Relaxed structures: Ta2NbMoP4

In Ta2NbMoP4, every Nb atom was replaced by Ti, Zr or Hf. Each began in the structure of Ta2NbMoP4, and the atoms and the lattice relaxed within its symmetry.

Ta2NbMoP4 (P3m1), relaxed in LDA (VASP):
{"group": "P3m1", "cell": {"a": 3.257, "c": 13.074}, "sites": [["Mo", "1a", 0, 0, 0.7496], ["Nb", "1a", 0, 0, 0.9962], ["P", "1b", "1/3", "2/3", 0.1236], ["P", "1b", "1/3", "2/3", 0.3772], ["P", "1b", "1/3", "2/3", 0.6301], ["P", "1b", "1/3", "2/3", 0.8691], ["Ta", "1a", 0, 0, 0.2504], ["Ta", "1a", 0, 0, 0.5038]]}

Ta2NbMoP4 (P3m1), relaxed in vdW-DF3-opt1 (Quantum ESPRESSO):
{"group": "P3m1", "cell": {"a": 3.287, "c": 13.167}, "sites": [["Mo", "1a", 0, 0, 0.7499], ["Nb", "1a", 0, 0, 0.9962], ["P", "1b", "1/3", "2/3", 0.1232], ["P", "1b", "1/3", "2/3", 0.377], ["P", "1b", "1/3", "2/3", 0.63], ["P", "1b", "1/3", "2/3", 0.8698], ["Ta", "1a", 0, 0, 0.2502], ["Ta", "1a", 0, 0, 0.5037]]}

Ta2NbMoP4 (P3m1), relaxed in r2SCAN+SOC (our DFT code):
{"group": "P3m1", "cell": {"a": 3.302, "c": 13.114}, "sites": [["Mo", "1a", 0, 0, 0.7496], ["Nb", "1a", 0, 0, 0.9962], ["P", "1b", "1/3", "2/3", 0.1235], ["P", "1b", "1/3", "2/3", 0.3771], ["P", "1b", "1/3", "2/3", 0.63], ["P", "1b", "1/3", "2/3", 0.8694], ["Ta", "1a", 0, 0, 0.2504], ["Ta", "1a", 0, 0, 0.5037]]}

Ta2NbMoP4 (P3m1), relaxed in HSE06 (our DFT code):
{"group": "P3m1", "cell": {"a": 3.28, "c": 13.086}, "sites": [["Mo", "1a", 0, 0, 0.75], ["Nb", "1a", 0, 0, 0.9958], ["P", "1b", "1/3", "2/3", 0.1225], ["P", "1b", "1/3", "2/3", 0.3771], ["P", "1b", "1/3", "2/3", 0.631], ["P", "1b", "1/3", "2/3", 0.8694], ["Ta", "1a", 0, 0, 0.25], ["Ta", "1a", 0, 0, 0.5041]]}

Ta2TiMoP4 (P3m1), relaxed in PBEsol (our DFT code):
{"group": "P3m1", "cell": {"a": 3.246, "c": 13.136}, "sites": [["Mo", "1a", 0, 0, 0.7507], ["P", "1b", "1/3", "2/3", 0.1217], ["P", "1b", "1/3", "2/3", 0.3764], ["P", "1b", "1/3", "2/3", 0.6311], ["P", "1b", "1/3", "2/3", 0.8709], ["Ta", "1a", 0, 0, 0.2483], ["Ta", "1a", 0, 0, 0.503], ["Ti", "1a", 0, 0, 0.9981]]}

Ta2TiMoP4 (P3m1), relaxed in LDA (VASP):
{"group": "P3m1", "cell": {"a": 3.233, "c": 13.077}, "sites": [["Mo", "1a", 0, 0, 0.751], ["P", "1b", "1/3", "2/3", 0.1212], ["P", "1b", "1/3", "2/3", 0.3763], ["P", "1b", "1/3", "2/3", 0.6313], ["P", "1b", "1/3", "2/3", 0.8713], ["Ta", "1a", 0, 0, 0.248], ["Ta", "1a", 0, 0, 0.503], ["Ti", "1a", 0, 0, 0.998]]}

Ta2TiMoP4 (P3m1), relaxed in vdW-DF3-opt1 (Quantum ESPRESSO):
{"group": "P3m1", "cell": {"a": 3.266, "c": 13.182}, "sites": [["Mo", "1a", 0, 0, 0.7508], ["P", "1b", "1/3", "2/3", 0.1217], ["P", "1b", "1/3", "2/3", 0.3763], ["P", "1b", "1/3", "2/3", 0.6308], ["P", "1b", "1/3", "2/3", 0.8711], ["Ta", "1a", 0, 0, 0.2482], ["Ta", "1a", 0, 0, 0.5028], ["Ti", "1a", 0, 0, 0.9983]]}

Ta2TiMoP4 (P3m1), relaxed in r2SCAN+SOC (our DFT code):
{"group": "P3m1", "cell": {"a": 3.284, "c": 13.14}, "sites": [["Mo", "1a", 0, 0, 0.7502], ["P", "1b", "1/3", "2/3", 0.1227], ["P", "1b", "1/3", "2/3", 0.3767], ["P", "1b", "1/3", "2/3", 0.6305], ["P", "1b", "1/3", "2/3", 0.8698], ["Ta", "1a", 0, 0, 0.2486], ["Ta", "1a", 0, 0, 0.5027], ["Ti", "1a", 0, 0, 0.9987]]}

Ta2TiMoP4 (P3m1), relaxed in HSE06 (our DFT code):
{"group": "P3m1", "cell": {"a": 3.259, "c": 13.133}, "sites": [["Mo", "1a", 0, 0, 0.7504], ["P", "1b", "1/3", "2/3", 0.1218], ["P", "1b", "1/3", "2/3", 0.3768], ["P", "1b", "1/3", "2/3", 0.6315], ["P", "1b", "1/3", "2/3", 0.8694], ["Ta", "1a", 0, 0, 0.2485], ["Ta", "1a", 0, 0, 0.5031], ["Ti", "1a", 0, 0, 0.9986]]}

Ta2ZrMoP4 (P3m1), relaxed in PBEsol (our DFT code):
{"group": "P3m1", "cell": {"a": 3.296, "c": 13.365}, "sites": [["Mo", "1a", 0, 0, 0.7435], ["P", "1b", "1/3", "2/3", 0.134], ["P", "1b", "1/3", "2/3", 0.3799], ["P", "1b", "1/3", "2/3", 0.6269], ["P", "1b", "1/3", "2/3", 0.859], ["Ta", "1a", 0, 0, 0.2554], ["Ta", "1a", 0, 0, 0.5028], ["Zr", "1a", 0, 0, 0.9986]]}

Ta2ZrMoP4 (P3m1), relaxed in LDA (VASP):
{"group": "P3m1", "cell": {"a": 3.283, "c": 13.315}, "sites": [["Mo", "1a", 0, 0, 0.7436], ["P", "1b", "1/3", "2/3", 0.1338], ["P", "1b", "1/3", "2/3", 0.3799], ["P", "1b", "1/3", "2/3", 0.6269], ["P", "1b", "1/3", "2/3", 0.8591], ["Ta", "1a", 0, 0, 0.2553], ["Ta", "1a", 0, 0, 0.5028], ["Zr", "1a", 0, 0, 0.9985]]}

Ta2ZrMoP4 (P3m1), relaxed in vdW-DF3-opt1 (Quantum ESPRESSO):
{"group": "P3m1", "cell": {"a": 3.317, "c": 13.424}, "sites": [["Mo", "1a", 0, 0, 0.7435], ["P", "1b", "1/3", "2/3", 0.1342], ["P", "1b", "1/3", "2/3", 0.3799], ["P", "1b", "1/3", "2/3", 0.6266], ["P", "1b", "1/3", "2/3", 0.859], ["Ta", "1a", 0, 0, 0.2554], ["Ta", "1a", 0, 0, 0.5027], ["Zr", "1a", 0, 0, 0.9987]]}

Ta2ZrMoP4 (P3m1), relaxed in r2SCAN+SOC (our DFT code):
{"group": "P3m1", "cell": {"a": 3.334, "c": 13.383}, "sites": [["Mo", "1a", 0, 0, 0.7431], ["P", "1b", "1/3", "2/3", 0.1351], ["P", "1b", "1/3", "2/3", 0.3802], ["P", "1b", "1/3", "2/3", 0.6264], ["P", "1b", "1/3", "2/3", 0.858], ["Ta", "1a", 0, 0, 0.2557], ["Ta", "1a", 0, 0, 0.5026], ["Zr", "1a", 0, 0, 0.999]]}

Ta2ZrMoP4 (P3m1), relaxed in HSE06 (our DFT code):
{"group": "P3m1", "cell": {"a": 3.311, "c": 13.369}, "sites": [["Mo", "1a", 0, 0, 0.7432], ["P", "1b", "1/3", "2/3", 0.1345], ["P", "1b", "1/3", "2/3", 0.3804], ["P", "1b", "1/3", "2/3", 0.6274], ["P", "1b", "1/3", "2/3", 0.8575], ["Ta", "1a", 0, 0, 0.2554], ["Ta", "1a", 0, 0, 0.5028], ["Zr", "1a", 0, 0, 0.9988]]}

Ta2HfMoP4 (P3m1), relaxed in PBEsol (our DFT code):
{"group": "P3m1", "cell": {"a": 3.286, "c": 13.334}, "sites": [["Hf", "1a", 0, 0, 0.9985], ["Mo", "1a", 0, 0, 0.7445], ["P", "1b", "1/3", "2/3", 0.1322], ["P", "1b", "1/3", "2/3", 0.3793], ["P", "1b", "1/3", "2/3", 0.6275], ["P", "1b", "1/3", "2/3", 0.861], ["Ta", "1a", 0, 0, 0.2542], ["Ta", "1a", 0, 0, 0.5027]]}

Ta2HfMoP4 (P3m1), relaxed in LDA (VASP):
{"group": "P3m1", "cell": {"a": 3.272, "c": 13.278}, "sites": [["Hf", "1a", 0, 0, 0.9984], ["Mo", "1a", 0, 0, 0.7448], ["P", "1b", "1/3", "2/3", 0.1318], ["P", "1b", "1/3", "2/3", 0.3793], ["P", "1b", "1/3", "2/3", 0.6277], ["P", "1b", "1/3", "2/3", 0.8614], ["Ta", "1a", 0, 0, 0.254], ["Ta", "1a", 0, 0, 0.5028]]}

Ta2HfMoP4 (P3m1), relaxed in vdW-DF3-opt1 (Quantum ESPRESSO):
{"group": "P3m1", "cell": {"a": 3.306, "c": 13.389}, "sites": [["Hf", "1a", 0, 0, 0.9987], ["Mo", "1a", 0, 0, 0.7445], ["P", "1b", "1/3", "2/3", 0.1324], ["P", "1b", "1/3", "2/3", 0.3793], ["P", "1b", "1/3", "2/3", 0.6272], ["P", "1b", "1/3", "2/3", 0.8611], ["Ta", "1a", 0, 0, 0.2542], ["Ta", "1a", 0, 0, 0.5026]]}

Ta2HfMoP4 (P3m1), relaxed in r2SCAN+SOC (our DFT code):
{"group": "P3m1", "cell": {"a": 3.322, "c": 13.338}, "sites": [["Hf", "1a", 0, 0, 0.9988], ["Mo", "1a", 0, 0, 0.7444], ["P", "1b", "1/3", "2/3", 0.1327], ["P", "1b", "1/3", "2/3", 0.3795], ["P", "1b", "1/3", "2/3", 0.6272], ["P", "1b", "1/3", "2/3", 0.8606], ["Ta", "1a", 0, 0, 0.2542], ["Ta", "1a", 0, 0, 0.5025]]}

Ta2HfMoP4 (P3m1), relaxed in HSE06 (our DFT code):
{"group": "P3m1", "cell": {"a": 3.303, "c": 13.343}, "sites": [["Hf", "1a", 0, 0, 0.9986], ["Mo", "1a", 0, 0, 0.744], ["P", "1b", "1/3", "2/3", 0.1332], ["P", "1b", "1/3", "2/3", 0.3799], ["P", "1b", "1/3", "2/3", 0.6278], ["P", "1b", "1/3", "2/3", 0.8591], ["Ta", "1a", 0, 0, 0.2545], ["Ta", "1a", 0, 0, 0.5028]]}

Ta2HfMoP4 (P3m1), held on the lattice of Ta2NbMoP4, relaxed in r2SCAN (our DFT code):
{"group": "P3m1", "cell": {"a": 3.303, "c": 13.115}, "sites": [["Hf", "1a", 0, 0, 0.9986], ["Mo", "1a", 0, 0, 0.7448], ["P", "1b", "1/3", "2/3", 0.1321], ["P", "1b", "1/3", "2/3", 0.3793], ["P", "1b", "1/3", "2/3", 0.6273], ["P", "1b", "1/3", "2/3", 0.8612], ["Ta", "1a", 0, 0, 0.2541], ["Ta", "1a", 0, 0, 0.5026]]}

Ta2HfMoP4 (P3m1), held on the lattice of Ta2NbMoP4, relaxed in PBEsol (our DFT code):
{"group": "P3m1", "cell": {"a": 3.267, "c": 13.111}, "sites": [["Hf", "1a", 0, 0, 0.9983], ["Mo", "1a", 0, 0, 0.7449], ["P", "1b", "1/3", "2/3", 0.1315], ["P", "1b", "1/3", "2/3", 0.3791], ["P", "1b", "1/3", "2/3", 0.6276], ["P", "1b", "1/3", "2/3", 0.8618], ["Ta", "1a", 0, 0, 0.254], ["Ta", "1a", 0, 0, 0.5028]]}

Ta2HfMoP4 (P3m1), held on the lattice of Ta2NbMoP4, relaxed in LDA (VASP):
{"group": "P3m1", "cell": {"a": 3.257, "c": 13.074}, "sites": [["Hf", "1a", 0, 0, 0.9982], ["Mo", "1a", 0, 0, 0.7451], ["P", "1b", "1/3", "2/3", 0.1312], ["P", "1b", "1/3", "2/3", 0.3791], ["P", "1b", "1/3", "2/3", 0.6277], ["P", "1b", "1/3", "2/3", 0.862], ["Ta", "1a", 0, 0, 0.2538], ["Ta", "1a", 0, 0, 0.5028]]}

Ta2HfMoP4 (P3m1), held on the lattice of Ta2NbMoP4, relaxed in vdW-DF3-opt1 (Quantum ESPRESSO):
{"group": "P3m1", "cell": {"a": 3.287, "c": 13.166}, "sites": [["Hf", "1a", 0, 0, 0.9985], ["Mo", "1a", 0, 0, 0.7449], ["P", "1b", "1/3", "2/3", 0.1317], ["P", "1b", "1/3", "2/3", 0.3791], ["P", "1b", "1/3", "2/3", 0.6273], ["P", "1b", "1/3", "2/3", 0.8618], ["Ta", "1a", 0, 0, 0.254], ["Ta", "1a", 0, 0, 0.5027]]}

Ta2HfMoP4 (P3m1), held on the lattice of Ta2NbMoP4, relaxed in r2SCAN+SOC (our DFT code):
{"group": "P3m1", "cell": {"a": 3.302, "c": 13.114}, "sites": [["Hf", "1a", 0, 0, 0.9986], ["Mo", "1a", 0, 0, 0.7449], ["P", "1b", "1/3", "2/3", 0.132], ["P", "1b", "1/3", "2/3", 0.3792], ["P", "1b", "1/3", "2/3", 0.6273], ["P", "1b", "1/3", "2/3", 0.8614], ["Ta", "1a", 0, 0, 0.254], ["Ta", "1a", 0, 0, 0.5026]]}

Ta2HfMoP4 (P3m1), held on the lattice of Ta2NbMoP4, relaxed in HSE06 (our DFT code):
{"group": "P3m1", "cell": {"a": 3.28, "c": 13.086}, "sites": [["Hf", "1a", 0, 0, 0.9983], ["Mo", "1a", 0, 0, 0.7445], ["P", "1b", "1/3", "2/3", 0.1324], ["P", "1b", "1/3", "2/3", 0.3796], ["P", "1b", "1/3", "2/3", 0.6279], ["P", "1b", "1/3", "2/3", 0.8601], ["Ta", "1a", 0, 0, 0.2543], ["Ta", "1a", 0, 0, 0.5029]]}
